Relaxed structures: NaHgPO4

In NaHgPO4, one P atom in 4 was replaced by Si, Ge or As. All runs used one cell of 28 atoms, in which the atoms and the lattice relaxed.

NaHgPO4 (Cmcm), relaxed in vdW-DF3-opt1 (Quantum ESPRESSO):
{"group": "Cmcm", "cell": {"a": 5.858, "b": 9.412, "c": 6.469}, "sites": [["Hg", "4c", 0, 0.306, 0.25], ["Na", "4a", 0, 0, 0], ["O", "8f", 0, 0.2524, 0.5642], ["O", "8g", 0.2168, 0.4542, 0.75], ["P", "4c", 0, 0.3613, 0.75]]}

NaHgPO4 (Cmcm), relaxed in B3LYP (our DFT code):
{"group": "Cmcm", "cell": {"a": 5.973, "b": 9.65, "c": 6.488}, "sites": [["Hg", "4c", 0, 0.3076, 0.25], ["Na", "4a", 0, 0, 0], ["O", "8f", 0, 0.2594, 0.5642], ["O", "8g", 0.2115, 0.4527, 0.75], ["P", "4c", 0, 0.3633, 0.75]]}

Si substituting for P in NaHgPO4 (Cmcm), 1 in 4, spin-polarized, relaxed in r2SCAN (our DFT code):
{"group": "Imm2", "cell": {"a": 5.883, "b": 12.966, "c": 9.404}, "sites": [["Hg", "2a", 0, 0, 0.3104], ["Hg", "2b", 0, 0.5, 0.3061], ["Hg", "4d", 0, 0.2506, 0.6989], ["Na", "4d", 0, 0.1251, 0.0006], ["Na", "4d", 0, 0.372, 0.9976], ["O", "4c", 0.2142, 0.5, 0.5457], ["O", "4c", 0.2166, 0, 0.5351], ["O", "4d", 0, 0.0975, 0.7516], ["O", "4d", 0, 0.1581, 0.2542], ["O", "4d", 0, 0.3437, 0.2545], ["O", "4d", 0, 0.4076, 0.7446], ["O", "8e", 0.2143, 0.2505, 0.4533], ["P", "2b", 0, 0.5, 0.6383], ["P", "4d", 0, 0.2506, 0.3616], ["Si", "2a", 0, 0, 0.6437]]}

Si substituting for P in NaHgPO4 (Cmcm), 1 in 4, spin-polarized, relaxed in PBEsol (our DFT code):
{"group": "Imm2", "cell": {"a": 5.907, "b": 12.924, "c": 9.423}, "sites": [["Hg", "2a", 0, 0, 0.3195], ["Hg", "2b", 0, 0.5, 0.3034], ["Hg", "4d", 0, 0.2503, 0.6985], ["Na", "4d", 0, 0.1247, 0.0013], ["Na", "4d", 0, 0.3743, 0.9978], ["O", "4c", 0.2143, 0.5, 0.5417], ["O", "4c", 0.2217, 0, 0.5351], ["O", "4d", 0, 0.0977, 0.7503], ["O", "4d", 0, 0.1572, 0.2558], ["O", "4d", 0, 0.3436, 0.2551], ["O", "4d", 0, 0.407, 0.7417], ["O", "8e", 0.2144, 0.2504, 0.4556], ["P", "2b", 0, 0.5, 0.6344], ["P", "4d", 0, 0.2504, 0.3633], ["Si", "2a", 0, 0, 0.6388]]}

Si substituting for P in NaHgPO4 (Cmcm), 1 in 4, spin-polarized, relaxed in r2SCAN+D3(BJ) (our DFT code):
{"group": "Imm2", "cell": {"a": 5.832, "b": 12.954, "c": 9.313}, "sites": [["Hg", "2a", 0, 0, 0.3101], ["Hg", "2b", 0, 0.5, 0.3046], ["Hg", "4d", 0, 0.2505, 0.6992], ["Na", "4d", 0, 0.1251, 0.0009], ["Na", "4d", 0, 0.3723, 0.9976], ["O", "4c", 0.2157, 0.5, 0.5452], ["O", "4c", 0.2188, 0, 0.5346], ["O", "4d", 0, 0.0973, 0.7527], ["O", "4d", 0, 0.1583, 0.253], ["O", "4d", 0, 0.3436, 0.2532], ["O", "4d", 0, 0.4076, 0.7458], ["O", "8e", 0.2157, 0.2506, 0.454], ["P", "2b", 0, 0.5, 0.6389], ["P", "4d", 0, 0.2506, 0.3611], ["Si", "2a", 0, 0, 0.6437]]}

Si substituting for P in NaHgPO4 (Cmcm), 1 in 4, spin-polarized, relaxed in B3LYP (our DFT code):
{"group": "Imm2", "cell": {"a": 5.994, "b": 13.009, "c": 9.729}, "sites": [["Hg", "2a", 0, 0, 0.3041], ["Hg", "2b", 0, 0.5, 0.3136], ["Hg", "4d", 0, 0.2508, 0.697], ["Na", "4d", 0, 0.1253, 0.9976], ["Na", "4d", 0, 0.3709, 0.9961], ["O", "4c", 0.2081, 0, 0.5365], ["O", "4c", 0.2108, 0.5, 0.5476], ["O", "4d", 0, 0.0977, 0.7479], ["O", "4d", 0, 0.1581, 0.259], ["O", "4d", 0, 0.344, 0.2616], ["O", "4d", 0, 0.4076, 0.7393], ["O", "8e", 0.2109, 0.2495, 0.4519], ["P", "2b", 0, 0.5, 0.6365], ["P", "4d", 0, 0.2501, 0.3639], ["Si", "2a", 0, 0, 0.6453]]}

Ge substituting for P in NaHgPO4 (Cmcm), 1 in 4, spin-polarized, relaxed in r2SCAN (our DFT code):
{"group": "Imm2", "cell": {"a": 5.909, "b": 13.039, "c": 9.444}, "sites": [["Ge", "2a", 0, 0, 0.6393], ["Hg", "2a", 0, 0, 0.3112], ["Hg", "2b", 0, 0.5, 0.3064], ["Hg", "4d", 0, 0.2523, 0.701], ["Na", "4d", 0, 0.1256, 0.0034], ["Na", "4d", 0, 0.3708, 0.9963], ["O", "4c", 0.2137, 0.5, 0.5459], ["O", "4c", 0.2306, 0, 0.5219], ["O", "4d", 0, 0.1019, 0.7587], ["O", "4d", 0, 0.1592, 0.2553], ["O", "4d", 0, 0.3441, 0.2562], ["O", "4d", 0, 0.4081, 0.7433], ["O", "8e", 0.2131, 0.2508, 0.4541], ["P", "2b", 0, 0.5, 0.6381], ["P", "4d", 0, 0.2511, 0.3624]]}

Ge substituting for P in NaHgPO4 (Cmcm), 1 in 4, spin-polarized, relaxed in PBEsol (our DFT code):
{"group": "Imm2", "cell": {"a": 5.936, "b": 12.994, "c": 9.489}, "sites": [["Ge", "2a", 0, 0, 0.6362], ["Hg", "2a", 0, 0, 0.3171], ["Hg", "2b", 0, 0.5, 0.3055], ["Hg", "4d", 0, 0.2521, 0.7002], ["Na", "4d", 0, 0.1254, 0.0039], ["Na", "4d", 0, 0.3722, 0.9966], ["O", "4c", 0.2136, 0.5, 0.542], ["O", "4c", 0.2331, 0, 0.5221], ["O", "4d", 0, 0.1023, 0.7583], ["O", "4d", 0, 0.1585, 0.2567], ["O", "4d", 0, 0.3443, 0.2573], ["O", "4d", 0, 0.4076, 0.7402], ["O", "8e", 0.2131, 0.2507, 0.4561], ["P", "2b", 0, 0.5, 0.6339], ["P", "4d", 0, 0.2509, 0.3642]]}

Ge substituting for P in NaHgPO4 (Cmcm), 1 in 4, spin-polarized, relaxed in r2SCAN+D3(BJ) (our DFT code):
{"group": "Imm2", "cell": {"a": 5.858, "b": 13.023, "c": 9.355}, "sites": [["Ge", "2a", 0, 0, 0.639], ["Hg", "2a", 0, 0, 0.3098], ["Hg", "2b", 0, 0.5, 0.3048], ["Hg", "4d", 0, 0.2522, 0.7014], ["Na", "4d", 0, 0.1256, 0.0037], ["Na", "4d", 0, 0.3707, 0.9968], ["O", "4c", 0.2153, 0.5, 0.5456], ["O", "4c", 0.2326, 0, 0.5211], ["O", "4d", 0, 0.1017, 0.7597], ["O", "4d", 0, 0.1594, 0.2543], ["O", "4d", 0, 0.344, 0.2548], ["O", "4d", 0, 0.4081, 0.7445], ["O", "8e", 0.2145, 0.2511, 0.4548], ["P", "2b", 0, 0.5, 0.6386], ["P", "4d", 0, 0.2513, 0.3622]]}

Ge substituting for P in NaHgPO4 (Cmcm), 1 in 4, spin-polarized, relaxed in B3LYP (our DFT code):
{"group": "Imm2", "cell": {"a": 6.021, "b": 13.095, "c": 9.793}, "sites": [["Ge", "2a", 0, 0, 0.6456], ["Hg", "2a", 0, 0, 0.3048], ["Hg", "2b", 0, 0.5, 0.3171], ["Hg", "4d", 0, 0.2533, 0.6969], ["Na", "4d", 0, 0.1264, 0.001], ["Na", "4d", 0, 0.3687, 0.992], ["O", "4c", 0.2101, 0.5, 0.5479], ["O", "4c", 0.2179, 0, 0.5241], ["O", "4d", 0, 0.1033, 0.7563], ["O", "4d", 0, 0.1594, 0.2591], ["O", "4d", 0, 0.3449, 0.264], ["O", "4d", 0, 0.4085, 0.7383], ["O", "8e", 0.2096, 0.2493, 0.4522], ["P", "2b", 0, 0.5, 0.6362], ["P", "4d", 0, 0.2504, 0.3641]]}

As substituting for P in NaHgPO4 (Cmcm), 1 in 4, relaxed in r2SCAN (our DFT code):
{"group": "Imm2", "cell": {"a": 5.91, "b": 13.009, "c": 9.454}, "sites": [["As", "2a", 0, 0, 0.6362], ["Hg", "2a", 0, 0, 0.3031], ["Hg", "2b", 0, 0.5, 0.3075], ["Hg", "4d", 0, 0.2529, 0.6952], ["Na", "4d", 0, 0.1262, 0.0031], ["Na", "4d", 0, 0.3721, 0.9985], ["O", "4c", 0.2139, 0.5, 0.547], ["O", "4c", 0.2317, 0, 0.5345], ["O", "4d", 0, 0.0991, 0.7545], ["O", "4d", 0, 0.1583, 0.2545], ["O", "4d", 0, 0.3434, 0.2562], ["O", "4d", 0, 0.4082, 0.745], ["O", "8e", 0.2132, 0.2499, 0.4536], ["P", "2b", 0, 0.5, 0.6384], ["P", "4d", 0, 0.2503, 0.3617]]}

As substituting for P in NaHgPO4 (Cmcm), 1 in 4, relaxed in PBEsol (our DFT code):
{"group": "Imm2", "cell": {"a": 5.932, "b": 12.959, "c": 9.491}, "sites": [["As", "2a", 0, 0, 0.6347], ["Hg", "2a", 0, 0, 0.305], ["Hg", "2b", 0, 0.5, 0.309], ["Hg", "4d", 0, 0.2529, 0.6934], ["Na", "4d", 0, 0.126, 0.0033], ["Na", "4d", 0, 0.3719, 0.9985], ["O", "4c", 0.214, 0.5, 0.5447], ["O", "4c", 0.2317, 0, 0.5324], ["O", "4d", 0, 0.0998, 0.7542], ["O", "4d", 0, 0.1578, 0.2554], ["O", "4d", 0, 0.3439, 0.2569], ["O", "4d", 0, 0.4078, 0.744], ["O", "8e", 0.2133, 0.25, 0.4556], ["P", "2b", 0, 0.5, 0.6364], ["P", "4d", 0, 0.2503, 0.3634]]}

As substituting for P in NaHgPO4 (Cmcm), 1 in 4, relaxed in vdW-DF3-opt1 (Quantum ESPRESSO):
{"group": "Imm2", "cell": {"a": 5.913, "b": 13.035, "c": 9.475}, "sites": [["As", "2a", 0, 0, 0.6354], ["Hg", "2a", 0, 0, 0.3034], ["Hg", "2b", 0, 0.5, 0.3075], ["Hg", "4d", 0, 0.2532, 0.6949], ["Na", "4d", 0, 0.1261, 0.0044], ["Na", "4d", 0, 0.3709, 0.9987], ["O", "4c", 0.2154, 0.5, 0.5461], ["O", "4c", 0.2357, 0, 0.531], ["O", "4d", 0, 0.1002, 0.7577], ["O", "4d", 0, 0.1585, 0.2531], ["O", "4d", 0, 0.3437, 0.2544], ["O", "4d", 0, 0.4082, 0.7465], ["O", "8e", 0.2146, 0.2503, 0.4545], ["P", "2b", 0, 0.5, 0.6381], ["P", "4d", 0, 0.2506, 0.362]]}

As substituting for P in NaHgPO4 (Cmcm), 1 in 4, relaxed in r2SCAN+D3(BJ) (our DFT code):
{"group": "Imm2", "cell": {"a": 5.859, "b": 12.995, "c": 9.373}, "sites": [["As", "2a", 0, 0, 0.6367], ["Hg", "2a", 0, 0, 0.3026], ["Hg", "2b", 0, 0.5, 0.307], ["Hg", "4d", 0, 0.2529, 0.6954], ["Na", "4d", 0, 0.1262, 0.0033], ["Na", "4d", 0, 0.3719, 0.9986], ["O", "4c", 0.2153, 0.5, 0.5468], ["O", "4c", 0.2331, 0, 0.5339], ["O", "4d", 0, 0.0991, 0.7558], ["O", "4d", 0, 0.1585, 0.2533], ["O", "4d", 0, 0.3434, 0.2548], ["O", "4d", 0, 0.4082, 0.7464], ["O", "8e", 0.2146, 0.2501, 0.454], ["P", "2b", 0, 0.5, 0.6393], ["P", "4d", 0, 0.2504, 0.361]]}

As substituting for P in NaHgPO4 (Cmcm), 1 in 4, relaxed in B3LYP (our DFT code):
{"group": "Imm2", "cell": {"a": 6.026, "b": 13.061, "c": 9.721}, "sites": [["As", "2a", 0, 0, 0.6345], ["Hg", "2a", 0, 0, 0.3047], ["Hg", "2b", 0, 0.5, 0.3101], ["Hg", "4d", 0, 0.2531, 0.6937], ["Na", "4d", 0, 0.1263, 0.0017], ["Na", "4d", 0, 0.373, 0.9976], ["O", "4c", 0.2101, 0.5, 0.5472], ["O", "4c", 0.2285, 0, 0.5361], ["O", "4d", 0, 0.0995, 0.7496], ["O", "4d", 0, 0.158, 0.26], ["O", "4d", 0, 0.3434, 0.2624], ["O", "4d", 0, 0.4082, 0.739], ["O", "8e", 0.2096, 0.2494, 0.4531], ["P", "2b", 0, 0.5, 0.6356], ["P", "4d", 0, 0.25, 0.3642]]}
